Relaxed structures: Ge2Sb2Se5

Sheets with different numbers of (0001) layers were taken from layered Ge2Sb2Se5, stacked as in the bulk. Indices refer to the conventional cell of the ordered crystal (P-3m1). Each sheet stands free in vacuum, and its atoms and in-plane lattice relaxed.

A sheet of Ge2Sb2Se5 (P-3m1), 2 layers, relaxed in rev-vdW-DF2 (Quantum ESPRESSO):
18
Lattice="4.0202 0 0 -2.0101 3.4816 0 0 0 42.501" pbc="T T F"
Se 0 2.321 6.469
Sb 0 0 8.029
Se 2.01 1.161 9.962
Ge 0 2.321 11.548
Se 0 0 13.18
Ge 2.01 1.161 14.799
Se 0 2.321 16.394
Sb 0 0 18.319
Se 2.01 1.161 19.895
Se 0 2.321 22.606
Sb 0 0 24.182
Se 2.01 1.161 26.107
Ge 0 2.321 27.702
Se 0 0 29.321
Ge 2.01 1.161 30.953
Se 0 2.321 32.539
Sb 0 0 34.472
Se 2.01 1.161 36.032
